Relaxed structures: PbBiO2Cl

Biaxial strain was applied to PbBiO2Cl in the (100) plane. Positive strain is tensile. The atoms and the rest of the lattice relaxed, so that the only stress is the imposed one.

PbBiO2Cl (Cmcm), relaxed in PBEsol (VASP):
{"group": "Cmcm", "cell": {"a": 5.613, "b": 12.245, "c": 5.568}, "sites": [["Bi", "4c", 0, 0.0912, 0.75], ["Cl", "4c", 0, 0.2547, 0.25], ["O", "8e", 0.2384, 0, 0], ["Pb", "4c", 0, 0.3915, 0.75]]}

PbBiO2Cl (Cmcm), relaxed in PBE (CP2K):
{"group": "Cmcm", "cell": {"a": 5.756, "b": 12.743, "c": 5.709}, "sites": [["Bi", "4c", 0, 0.0878, 0.75], ["Cl", "4c", 0, 0.2556, 0.25], ["O", "8e", 0.2381, 0, 0], ["Pb", "4c", 0, 0.3936, 0.75]]}

PbBiO2Cl (Cmcm), -1% biaxial strain in the (100) plane, relaxed in PBEsol (VASP):
{"group": "Cmcm", "cell": {"a": 5.64, "b": 12.123, "c": 5.513}, "sites": [["Bi", "4c", 0, 0.0925, 0.75], ["Cl", "4c", 0, 0.2539, 0.25], ["O", "8e", 0.238, 0, 0], ["Pb", "4c", 0, 0.391, 0.75]]}

PbBiO2Cl (Cmcm), -1% biaxial strain in the (100) plane, relaxed in PBE (CP2K):
{"group": "Cmcm", "cell": {"a": 5.78, "b": 12.617, "c": 5.652}, "sites": [["Bi", "4c", 0, 0.0891, 0.75], ["Cl", "4c", 0, 0.2547, 0.25], ["O", "8e", 0.2379, 0, 0], ["Pb", "4c", 0, 0.393, 0.75]]}

PbBiO2Cl (Cmcm), -2% biaxial strain in the (100) plane, relaxed in PBEsol (VASP):
{"group": "Cmcm", "cell": {"a": 5.669, "b": 12.0, "c": 5.457}, "sites": [["Bi", "4c", 0, 0.0938, 0.75], ["Cl", "4c", 0, 0.2532, 0.25], ["O", "8e", 0.2376, 0, 0], ["Pb", "4c", 0, 0.3906, 0.75]]}

PbBiO2Cl (Cmcm), -2% biaxial strain in the (100) plane, relaxed in PBE (CP2K):
{"group": "Cmcm", "cell": {"a": 5.806, "b": 12.489, "c": 5.595}, "sites": [["Bi", "4c", 0, 0.0904, 0.75], ["Cl", "4c", 0, 0.2539, 0.25], ["O", "8e", 0.2375, 0, 0], ["Pb", "4c", 0, 0.3925, 0.75]]}

PbBiO2Cl (Cmcm), -3% biaxial strain in the (100) plane, relaxed in PBEsol (VASP):
{"group": "Cmcm", "cell": {"a": 5.699, "b": 11.878, "c": 5.401}, "sites": [["Bi", "4c", 0, 0.0951, 0.75], ["Cl", "4c", 0, 0.2526, 0.25], ["O", "8e", 0.2371, 0, 0], ["Pb", "4c", 0, 0.3903, 0.75]]}

PbBiO2Cl (Cmcm), -3% biaxial strain in the (100) plane, relaxed in PBE (CP2K):
{"group": "Cmcm", "cell": {"a": 5.833, "b": 12.362, "c": 5.538}, "sites": [["Bi", "4c", 0, 0.0917, 0.75], ["Cl", "4c", 0, 0.2533, 0.25], ["O", "8e", 0.2371, 0, 0], ["Pb", "4c", 0, 0.392, 0.75]]}

PbBiO2Cl (Cmcm), -3% biaxial strain in the (100) plane, other dimensions held, relaxed in PBEsol (VASP):
{"group": "Cmcm", "cell": {"a": 5.613, "b": 11.878, "c": 5.401}, "sites": [["Bi", "4c", 0, 0.0957, 0.75], ["Cl", "4c", 0, 0.2524, 0.25], ["O", "8e", 0.2387, 0, 0], ["Pb", "4c", 0, 0.3893, 0.75]]}

PbBiO2Cl (Cmcm), -3% biaxial strain in the (100) plane, other dimensions held, relaxed in PBE (CP2K):
{"group": "Cmcm", "cell": {"a": 5.756, "b": 12.362, "c": 5.538}, "sites": [["Bi", "4c", 0, 0.0921, 0.75], ["Cl", "4c", 0, 0.253, 0.25], ["O", "8e", 0.2385, 0, 0], ["Pb", "4c", 0, 0.3911, 0.75]]}
